Trigonal SrSiCO from first principles

SrSiCO was derived from EuSiCO (P3m1; itself made from GaN by substitution) by replacing Eu by Sr.

Method
VASP relaxed the cell in PBEsol, with PBE PAW potentials (C, O, Si, Sr_sv), a 520 eV cutoff, Gaussian smearing of 0.1 eV.

Computing times, on virtual CPUs of a shared server
Method | k-points | One run
PBEsol (VASP) | 11×11×6 | 44 s on 1 CPU
One run is the wall time to compute the 4-atom cell from scratch, at fixed geometry with those k-points, plus any analysis of its bands, orbitals and charges, which differs between methods.

A machine-learned potential finds that this structure, once disturbed, distorts and gains at least 906 meV per atom. The density of states is a broadened average over interpolated bands, and can be 20% or more from the value at the Fermi level itself. In a related crystal, the mean Fermi velocity still moved on a denser k-mesh. The formation energy's elemental references include diamond-cubic C. The Fermi velocity is from interpolated bands, which at times puts it 10 to 20% too low.

Structure
The crystal is trigonal, P3m1 (No. 156), with a = 3.604 Å, c = 6.100 Å. Its sites are C 1b (1/3, 2/3, 0.802); O 1a (0, 0, 0.424); Si 1b (1/3, 2/3, 0.519); Sr 1a (0, 0, 0.005).

Stability
In PBEsol it is unstable against its elements.

Properties
Method | Formation energy (eV/atom) | Volume per atom (Å³) | Density of states at E_F (states/eV per atom) | Mean Fermi velocity (10⁵ m/s)
PBEsol | 0.042 | 17.16 | 0.95 | 1.7

It has no band gap in PBEsol. The machine-learned potential MACE-MPA-0 has no result, as it relaxes the parent to another structure.